Relaxed structures: Al3PAs2

One point defect at a time was put into Al3PAs2: As-on-P antisite; Al vacancy (next to 3 As and 1 P); Li interstitial. The perfect cell has 24 atoms. Its lattice was held, and the atoms relaxed.

A neutral As-on-P antisite in Al3PAs2 (P3m1), 24-atom cell, relaxed in PBEsol (VASP):
{"group": "P3m1", "cell": {"a": 7.934, "c": 9.719}, "sites": [["Al", "1a", 0, 0, 0.2505], ["Al", "1b", "1/3", "2/3", 0.9234], ["Al", "1c", "2/3", "1/3", 0.5802], ["Al", "3d", 0.0001, 0.5, 0.2431], ["Al", "3d", 0.1672, 0.3343, 0.5843], ["Al", "3d", 0.3401, 0.1701, 0.9211], ["As", "1a", 0, 0, 0.9996], ["As", "1b", "1/3", "2/3", 0.6718], ["As", "1c", "2/3", "1/3", 0.3285], ["As", "3d", 0.1676, 0.3353, 0.3322], ["As", "3d", 0.3348, 0.1674, 0.6687], ["P", "3d", 0.0004, 0.5002, 0.9993]]}

A neutral Al vacancy (next to 3 As and 1 P) in Al3PAs2 (P3m1), 24-atom cell, relaxed in PBEsol (VASP):
{"group": "P3m1", "cell": {"a": 7.934, "c": 9.719}, "sites": [["Al", "1b", "1/3", "2/3", 0.9227], ["Al", "1c", "2/3", "1/3", 0.587], ["Al", "3d", 0.0017, 0.5009, 0.2441], ["Al", "3d", 0.1656, 0.3312, 0.5781], ["Al", "3d", 0.3264, 0.1632, 0.9291], ["As", "1b", "1/3", "2/3", 0.6666], ["As", "1c", "2/3", "1/3", 0.3317], ["As", "3d", 0.1553, 0.3106, 0.3237], ["As", "3d", 0.3306, 0.1653, 0.6719], ["P", "1a", 0, 0, 0.0118], ["P", "3d", 0.5002, 0.0004, 0.9988]]}

A neutral Li interstitial in Al3PAs2 (P3m1), 24-atom cell, spin-polarized, relaxed in PBEsol (VASP):
{"group": "P3m1", "cell": {"a": 7.934, "c": 9.719}, "sites": [["Al", "1a", 0, 0, 0.2425], ["Al", "1b", "1/3", "2/3", 0.9222], ["Al", "1c", "2/3", "1/3", 0.5743], ["Al", "3d", 0.0005, 0.5002, 0.2387], ["Al", "3d", 0.1694, 0.3387, 0.5768], ["Al", "3d", 0.3393, 0.1696, 0.9256], ["As", "1b", "1/3", "2/3", 0.6694], ["As", "1c", "2/3", "1/3", 0.3241], ["As", "3d", 0.167, 0.334, 0.3255], ["As", "3d", 0.3373, 0.1687, 0.6671], ["Li", "1a", 0, 0, 0.7523], ["P", "1a", 0, 0, 0.9977], ["P", "3d", 0.0015, 0.5008, 0.9956]]}
